Tetragonal FePt4Mn4 from first principles

FePt4Mn4 was built from FePt4Ni4 (I4/mmm) by replacing Ni by Mn.

We optimised the atoms and lattice with plane-wave PBEsol in Quantum ESPRESSO, keeping the symmetry. For comparison we relaxed it with the machine-learned potential PET-OMat-S.

Computing times, on virtual CPUs of a shared Intel Xeon server
Method | k-points | One run
PBEsol (Quantum ESPRESSO) | 10×10×10 | 7.7 min on 16 CPUs
PET-OMat-S | n/a | under 1 s on 1 CPU
PBEsol+DMFT (w2dynamics) | 10×10×10 | not given
One run is the wall time to compute the 9-atom cell from scratch, at fixed geometry with those k-points, plus any analysis of its bands, orbitals and charges, which differs between methods. DMFT's k-points and times are for primitive cells, which can have fewer atoms, and one run covers its bands and all the iterations of its loop.

The formation energy's elemental references include antiferromagnetic fcc Mn. The spins were started parallel, and another order may lie lower.

The crystal is tetragonal (I4/mmm). Its primitive cell in extended XYZ format, in Å:
9
Lattice="-3.9071 1.8783 -3.9071 3.9071 1.8783 3.9071 3.9071 -1.8783 -3.9071" pbc="T T T"
Fe 0 0 0
Mn 2.683 0 -2.683
Mn 1.224 1.878 -1.224
Mn 1.224 1.878 1.224
Mn -1.224 1.878 -1.224
Pt 2.491 0 0
Pt 5.324 0 0
Pt 0 0 -2.491
Pt 0 0 -5.324

At 0 K, PET-OMat-S finds no imaginary vibration in a supercell of 72 atoms.

Property | Method and value
Formation energy (eV/atom) | PET-OMat-S gives −0.195
Volume per atom (Å³) | PET-OMat-S gives 12.93
Bulk modulus (GPa) | PET-OMat-S gives 207

Dynamical mean-field theory (PBEsol+DMFT in w2dynamics; U = 6.6 eV and J = 0.82 eV on Fe d; U = 6 eV and J = 0.76 eV on Mn d) describes the paramagnet at 600 K. Such results depend on U and J. The paramagnet is a bad metal, in which d electrons of Mn scatter too strongly to form quasiparticles, so it has no mass enhancement. It has unscreened d moments of up to 2.9 μB.